Relaxed structures: Hf3S5Se

In Hf3S5Se, a fraction x of the Hf atoms was replaced by Sn. Every composition used one cell of 9 atoms with 3 of these sites, and the atoms and the lattice relaxed.

Hf2SnS5Se (Cm), relaxed in HSE06+D3 (VASP):
{"group": "Cm", "cell": {"a": 13.693, "b": 3.645, "c": 8.928, "beta": 106.74}, "sites": [["Hf", "2a", 0.1595, 0.5, 0.35], ["Hf", "2a", 0.3371, 0, 0.6573], ["S", "2a", 0.0272, 0, 0.3019], ["S", "2a", 0.2031, 0.5, 0.6401], ["S", "2a", 0.293, 0, 0.3666], ["S", "2a", 0.3666, 0, 0.9596], ["S", "2a", 0.4682, 0.5, 0.6918], ["Se", "2a", 0.1446, 0.5, 0.0357], ["Sn", "2a", 0.0006, 0, 0.9969]]}

Hf2SnS5Se (Cm), relaxed in rev-vdW-DF2 (VASP):
{"group": "Cm", "cell": {"a": 13.35, "b": 3.659, "c": 8.809, "beta": 104.81}, "sites": [["Hf", "2a", 0.1587, 0.5, 0.3527], ["Hf", "2a", 0.3378, 0, 0.655], ["S", "2a", 0.0237, 0, 0.3084], ["S", "2a", 0.2005, 0.5, 0.6444], ["S", "2a", 0.2956, 0, 0.3622], ["S", "2a", 0.3611, 0, 0.9609], ["S", "2a", 0.4717, 0.5, 0.6854], ["Se", "2a", 0.1504, 0.5, 0.0342], ["Sn", "2a", 0.0005, 0, 0.9969]]}

Hf2SnS5Se (Cm), relaxed in r2SCAN+D3(BJ) (VASP):
{"group": "Cm", "cell": {"a": 13.433, "b": 3.653, "c": 8.819, "beta": 105.29}, "sites": [["Hf", "2a", 0.1598, 0.5, 0.3499], ["Hf", "2a", 0.3369, 0, 0.6573], ["S", "2a", 0.0258, 0, 0.3051], ["S", "2a", 0.2009, 0.5, 0.6416], ["S", "2a", 0.2955, 0, 0.3648], ["S", "2a", 0.3638, 0, 0.962], ["S", "2a", 0.4698, 0.5, 0.6892], ["Se", "2a", 0.1472, 0.5, 0.0329], ["Sn", "2a", 0.0004, 0, 0.9972]]}

HfSn2S5Se (Cm), relaxed in HSE06+D3 (VASP):
{"group": "Cm", "cell": {"a": 13.78, "b": 3.66, "c": 8.925, "beta": 106.84}, "sites": [["Hf", "2a", 0.3315, 0, 0.6669], ["S", "2a", 0.0332, 0, 0.3005], ["S", "2a", 0.1981, 0.5, 0.6354], ["S", "2a", 0.302, 0, 0.3714], ["S", "2a", 0.3653, 0, 0.9677], ["S", "2a", 0.4628, 0.5, 0.6968], ["Se", "2a", 0.1414, 0.5, 0.0253], ["Sn", "2a", 0.1675, 0.5, 0.3367], ["Sn", "2a", 0.4982, 0.5, 0.9993]]}

HfSn2S5Se (Cm), relaxed in rev-vdW-DF2 (VASP):
{"group": "Cm", "cell": {"a": 13.404, "b": 3.688, "c": 8.822, "beta": 104.62}, "sites": [["Hf", "2a", 0.3327, 0, 0.665], ["S", "2a", 0.0274, 0, 0.3064], ["S", "2a", 0.1958, 0.5, 0.6413], ["S", "2a", 0.3071, 0, 0.3683], ["S", "2a", 0.3593, 0, 0.9685], ["S", "2a", 0.4666, 0.5, 0.6913], ["Se", "2a", 0.1464, 0.5, 0.0209], ["Sn", "2a", 0.1672, 0.5, 0.3385], ["Sn", "2a", 0.4974, 0.5, 0.9998]]}

HfSn2S5Se (Cm), relaxed in r2SCAN+D3(BJ) (VASP):
{"group": "Cm", "cell": {"a": 13.52, "b": 3.67, "c": 8.828, "beta": 105.42}, "sites": [["Hf", "2a", 0.3321, 0, 0.6661], ["S", "2a", 0.03, 0, 0.3036], ["S", "2a", 0.1966, 0.5, 0.6381], ["S", "2a", 0.3043, 0, 0.3692], ["S", "2a", 0.3626, 0, 0.9688], ["S", "2a", 0.465, 0.5, 0.6943], ["Se", "2a", 0.1441, 0.5, 0.023], ["Sn", "2a", 0.1671, 0.5, 0.3374], ["Sn", "2a", 0.498, 0.5, 0.9995]]}

Sn3S5Se (Cm), relaxed in HSE06+D3 (VASP):
{"group": "Cm", "cell": {"a": 13.855, "b": 3.677, "c": 8.853, "beta": 106.73}, "sites": [["S", "2a", 0.0324, 0, 0.3], ["S", "2a", 0.1975, 0.5, 0.635], ["S", "2a", 0.3006, 0, 0.3705], ["S", "2a", 0.366, 0, 0.9686], ["S", "2a", 0.4641, 0.5, 0.6983], ["Se", "2a", 0.1421, 0.5, 0.025], ["Sn", "2a", 0.1667, 0.5, 0.3359], ["Sn", "2a", 0.3316, 0, 0.6677], ["Sn", "2a", 0.499, 0.5, 0.9989]]}

Sn3S5Se (Cm), relaxed in rev-vdW-DF2 (VASP):
{"group": "Cm", "cell": {"a": 13.481, "b": 3.719, "c": 8.742, "beta": 104.13}, "sites": [["S", "2a", 0.0274, 0, 0.3055], ["S", "2a", 0.1924, 0.5, 0.6396], ["S", "2a", 0.3057, 0, 0.3656], ["S", "2a", 0.3611, 0, 0.9739], ["S", "2a", 0.4688, 0.5, 0.6933], ["Se", "2a", 0.1473, 0.5, 0.0194], ["Sn", "2a", 0.1667, 0.5, 0.3358], ["Sn", "2a", 0.3316, 0, 0.6675], ["Sn", "2a", 0.499, 0.5, 0.9992]]}
